Relaxed structures: NaAg2SbBr6

One point defect at a time was put into NaAg2SbBr6: Na-on-Ag antisite (site 2 of 2); Ag interstitial; Cu interstitial. The perfect cell has 30 atoms. Its lattice was held, and the atoms relaxed.

NaAg2SbBr6 (R3), relaxed in r2SCAN+D3(BJ):
{"group": "R3", "cell": {"a": 7.177, "c": 19.468}, "sites": [["Ag", "3a", 0, 0, 0.1918], ["Ag", "3a", 0, 0, 0.7045], ["Br", "9b", 0.008, 0.3243, 0.0997], ["Br", "9b", 0.0329, 0.6807, 0.266], ["Na", "3a", 0, 0, 0.0021], ["Sb", "3a", 0, 0, 0.5114]]}

A neutral Na-on-Ag antisite (site 2 of 2) in NaAg2SbBr6 (R3), 30-atom cell, relaxed in r2SCAN:
30
Lattice="-7.238 0 0 -3.619 6.2683 0 0 0 -19.6668" pbc="T T T"
Br -6.06 2.3 -18.361
Br -9.454 4.099 -18.361
Br -6.199 6.138 -18.361
Ag -3.619 2.089 -16.941
Sb -7.238 4.179 -16.64
Br -4.655 0.056 -15.101
Br -1.34 2.209 -15.101
Br -4.862 4.003 -15.101
Na 0 0 -13.833
Na -3.619 2.089 -13.141
Br -6.196 1.949 -11.73
Br -9.69 4.392 -11.73
Br -5.827 6.196 -11.73
Ag -7.238 4.179 -10.318
Sb 0 0 -10.002
Br -8.354 2.157 -8.508
Br -4.929 4.223 -8.508
Br -8.431 6.156 -8.508
Ag -3.619 2.089 -7.299
Na -7.238 4.179 -6.558
Br -2.426 0.235 -5.225
Br -5.821 1.984 -5.225
Br -2.609 4.05 -5.225
Ag 0 0 -3.769
Sb -3.619 2.089 -3.502
Br -4.913 0.037 -1.993
Br -1.194 1.995 -1.993
Br -4.749 4.236 -1.993
Ag -7.238 4.179 -0.743
Na 0 0 -0.076

A neutral Na-on-Ag antisite (site 2 of 2) in NaAg2SbBr6 (R3), 30-atom cell, relaxed in PBEsol:
30
Lattice="-7.1595 0 0 -3.5797 6.2003 0 0 0 -19.3603" pbc="T T T"
Br -5.942 2.297 -18.115
Br -9.358 3.998 -18.115
Br -6.178 6.106 -18.115
Ag -3.58 2.067 -16.666
Sb -7.159 4.134 -16.396
Br -4.575 0.073 -14.873
Br -1.355 2.201 -14.873
Br -4.809 3.926 -14.873
Na 0 0 -13.642
Na -3.58 2.067 -12.842
Br -6.192 1.963 -11.556
Br -9.523 4.38 -11.556
Br -5.764 6.057 -11.556
Ag -7.159 4.134 -10.092
Sb 0 0 -9.828
Br -8.3 2.152 -8.378
Br -4.873 4.136 -8.378
Br -8.305 6.112 -8.378
Ag -3.58 2.067 -7.147
Na -7.159 4.134 -6.402
Br -2.339 0.272 -5.171
Br -5.754 1.89 -5.171
Br -2.645 4.038 -5.171
Ag 0 0 -3.668
Sb -3.58 2.067 -3.444
Br -8.303 2.003 -1.986
Br -4.742 4.208 -1.986
Br -8.432 6.189 -1.986
Ag -7.159 4.134 -0.692
Na 0 0 -0.067

A neutral Na-on-Ag antisite (site 2 of 2) in NaAg2SbBr6 (R3), 30-atom cell, relaxed in r2SCAN+D3(BJ):
30
Lattice="-7.1771 0 0 -3.5885 6.2155 0 0 0 -19.468" pbc="T T T"
Br -6.008 2.254 -18.182
Br -9.398 4.076 -18.182
Br -6.125 6.101 -18.182
Ag -3.589 2.072 -16.771
Sb -7.177 4.144 -16.469
Br -4.627 0.052 -14.936
Br -1.32 2.182 -14.936
Br -4.819 3.981 -14.936
Na 0 0 -13.673
Na -3.589 2.072 -13.022
Br -6.123 1.942 -11.627
Br -9.611 4.332 -11.627
Br -5.798 6.157 -11.627
Ag -7.177 4.144 -10.233
Sb 0 0 -9.901
Br -8.282 2.138 -8.413
Br -4.888 4.189 -8.413
Br -8.361 6.103 -8.413
Ag -3.589 2.072 -7.209
Na -7.177 4.144 -6.503
Br -2.404 0.205 -5.183
Br -5.797 1.979 -5.183
Br -2.564 4.031 -5.183
Ag 0 0 -3.737
Sb -3.589 2.072 -3.468
Br -4.869 0.04 -1.96
Br -1.189 1.979 -1.96
Br -4.708 4.196 -1.96
Ag -7.177 4.144 -0.716
Na 0 0 -0.084

A neutral Ag interstitial in NaAg2SbBr6 (R3), 30-atom cell, spin-polarized, relaxed in r2SCAN:
31
Lattice="-7.238 0 0 -3.619 6.2683 0 0 0 -19.6668" pbc="T T T"
Br -6.02 2.283 -18.377
Br -9.489 4.071 -18.377
Br -6.206 6.182 -18.377
Ag -3.619 2.089 -16.757
Sb -7.238 4.179 -16.553
Br -4.753 0.013 -15.1
Br -1.253 2.146 -15.1
Br -4.851 4.11 -15.1
Ag 0 0 -13.651
Na -3.619 2.089 -12.977
Br -6.24 2 -11.8
Br -9.624 4.404 -11.8
Br -5.85 6.133 -11.8
Ag -7.238 4.179 -10.241
Sb 0 0 -9.974
Br -8.399 2.094 -8.543
Br -4.852 4.216 -8.543
Br -8.463 6.227 -8.543
Ag -3.619 2.089 -6.97
Na -7.238 4.179 -6.593
Br -2.568 0.148 -5.174
Br -5.826 2.15 -5.174
Br -2.463 3.97 -5.174
Ag 0 0 -4.459
Sb -3.619 2.089 -3.094
Br -8.155 1.971 -2.139
Br -4.868 4.489 -2.139
Br -8.691 6.076 -2.139
Ag -7.238 4.179 -0.834
Ag -3.619 2.089 -0.268
Na 0 0 -0.199

A neutral Ag interstitial in NaAg2SbBr6 (R3), 30-atom cell, spin-polarized, relaxed in PBEsol:
31
Lattice="-7.1595 0 0 -3.5797 6.2003 0 0 0 -19.3603" pbc="T T T"
Br -5.894 2.341 -18.134
Br -9.344 3.934 -18.134
Br -6.24 6.125 -18.134
Ag -3.58 2.067 -16.471
Sb -7.159 4.134 -16.276
Br -4.749 0.067 -14.865
Br -1.263 2.054 -14.865
Br -4.727 4.079 -14.865
Ag 0 0 -13.481
Na -3.58 2.067 -12.78
Br -6.238 1.996 -11.618
Br -9.471 4.405 -11.618
Br -5.769 6 -11.618
Ag -7.159 4.134 -10.022
Sb 0 0 -9.848
Br -8.351 2.109 -8.419
Br -4.81 4.114 -8.419
Br -8.317 6.178 -8.419
Ag -3.58 2.067 -6.959
Na -7.159 4.134 -6.468
Br -2.472 0.212 -5.11
Br -5.74 2.035 -5.11
Br -2.527 3.953 -5.11
Ag 0 0 -4.117
Sb -3.58 2.067 -3.156
Br -8.071 1.962 -2.096
Br -4.823 4.43 -2.096
Br -8.584 6.008 -2.096
Ag -7.159 4.134 -0.778
Ag -3.58 2.067 -0.337
Na 0 0 -0.094

A neutral Ag interstitial in NaAg2SbBr6 (R3), 30-atom cell, spin-polarized, relaxed in r2SCAN+D3(BJ):
31
Lattice="-7.1771 0 0 -3.5885 6.2155 0 0 0 -19.468" pbc="T T T"
Br -5.988 2.23 -18.182
Br -9.429 4.071 -18.182
Br -6.114 6.131 -18.182
Ag -3.589 2.072 -16.602
Sb -7.177 4.144 -16.374
Br -4.716 0.018 -14.928
Br -1.247 2.123 -14.928
Br -4.803 4.075 -14.928
Ag 0 0 -13.505
Na -3.589 2.072 -12.877
Br -6.17 2.001 -11.687
Br -9.536 4.342 -11.687
Br -5.826 6.087 -11.687
Ag -7.177 4.144 -10.121
Sb 0 0 -9.882
Br -8.339 2.071 -8.445
Br -4.801 4.174 -8.445
Br -8.391 6.186 -8.445
Ag -3.589 2.072 -6.906
Na -7.177 4.144 -6.564
Br -2.559 0.122 -5.126
Br -5.792 2.156 -5.126
Br -2.414 3.938 -5.126
Ag 0 0 -4.444
Sb -3.589 2.072 -3.068
Br -8.071 1.962 -2.126
Br -4.841 4.46 -2.126
Br -8.62 6.009 -2.126
Ag -7.177 4.144 -0.779
Ag -3.589 2.072 -0.26
Na 0 0 -0.214

A neutral Cu interstitial in NaAg2SbBr6 (R3), 30-atom cell, spin-polarized, relaxed in r2SCAN:
31
Lattice="-7.238 0 0 -3.619 6.2683 0 0 0 -19.6668" pbc="T T T"
Na -10.688 6.074 -19.522
Br -9.258 3.934 -18.266
Br -5.742 2.074 -18.189
Br -6.042 6.017 -18.217
Ag -3.382 1.988 -16.714
Sb -7.071 4.092 -16.498
Br -8.418 2.07 -14.98
Br -4.666 4.034 -15.047
Br -8.209 6.147 -15.044
Ag -10.74 6.235 -13.746
Na -3.595 2.079 -13.036
Br -6.216 2.001 -11.821
Br -9.725 4.419 -11.788
Br -5.866 6.121 -11.844
Ag -7.288 4.147 -10.366
Sb -0.112 0.042 -10.055
Br -1.373 2.167 -8.683
Br -8.484 6.149 -8.67
Br -4.965 4.31 -8.59
Ag -3.797 2.073 -7.291
Na -7.387 4.315 -6.685
Br -6.077 2.068 -5.719
Br -2.417 0.341 -5.286
Br -2.708 4.31 -5.282
Ag -7.096 0.403 -3.874
Sb -3.434 2.281 -3.676
Br -4.751 0.155 -1.918
Br -4.581 4.318 -1.858
Br -7.93 1.901 -1.684
Cu -5.567 2.306 -0.983
Ag -7.229 4.379 -0.647

A neutral Cu interstitial in NaAg2SbBr6 (R3), 30-atom cell, spin-polarized, relaxed in PBEsol:
31
Lattice="-7.1595 0 0 -3.5797 6.2003 0 0 0 -19.3603" pbc="T T T"
Na -10.588 6.019 -19.147
Br -9.157 3.793 -18.023
Br -6.063 5.989 -17.982
Br -5.626 2.099 -17.943
Ag -3.357 1.939 -16.375
Sb -6.994 4.028 -16.26
Br -8.294 1.992 -14.771
Br -4.573 3.998 -14.845
Br -8.165 6.088 -14.823
Ag -10.614 6.14 -13.497
Na -3.542 2.047 -12.778
Br -6.194 2.014 -11.662
Br -5.767 5.974 -11.701
Br -9.522 4.394 -11.607
Ag -7.145 4.105 -10.115
Sb -0.068 0.039 -9.902
Br -8.324 6.133 -8.565
Br -1.345 2.165 -8.55
Br -4.865 4.233 -8.435
Ag -3.675 2.067 -7.136
Na -7.329 4.303 -6.519
Br -5.965 2.038 -5.671
Br -2.391 0.393 -5.193
Br -2.735 4.296 -5.149
Ag -7.042 0.415 -3.884
Sb -3.507 2.263 -3.534
Br -4.755 0.111 -1.909
Br -4.602 4.317 -1.821
Br -7.871 1.876 -1.749
Cu -5.537 2.263 -1.035
Ag -7.196 4.306 -0.63

A neutral Cu interstitial in NaAg2SbBr6 (R3), 30-atom cell, spin-polarized, relaxed in r2SCAN+D3(BJ):
31
Lattice="-7.1771 0 0 -3.5885 6.2155 0 0 0 -19.468" pbc="T T T"
Na -10.598 6.029 -19.341
Br -9.21 3.916 -18.09
Br -5.972 5.997 -18.056
Br -5.697 2.04 -18.01
Ag -3.35 1.977 -16.54
Sb -7.01 4.065 -16.339
Br -4.624 4.016 -14.894
Br -8.14 6.109 -14.881
Br -8.329 2.07 -14.815
Ag -10.638 6.187 -13.584
Na -3.557 2.062 -12.926
Br -6.13 2.001 -11.703
Br -9.633 4.354 -11.661
Br -5.828 6.077 -11.742
Ag -7.215 4.12 -10.256
Sb -0.102 0.05 -9.947
Br -1.364 2.154 -8.58
Br -8.407 6.131 -8.573
Br -4.92 4.276 -8.484
Ag -3.761 2.074 -7.155
Na -7.328 4.264 -6.646
Br -6.064 2.045 -5.628
Br -2.663 4.261 -5.258
Br -2.407 0.266 -5.237
Ag -7.082 0.354 -3.818
Sb -3.404 2.237 -3.649
Br -4.725 0.133 -1.932
Br -4.536 4.291 -1.869
Br -7.895 1.901 -1.653
Cu -5.513 2.28 -0.997
Ag -7.157 4.352 -0.623
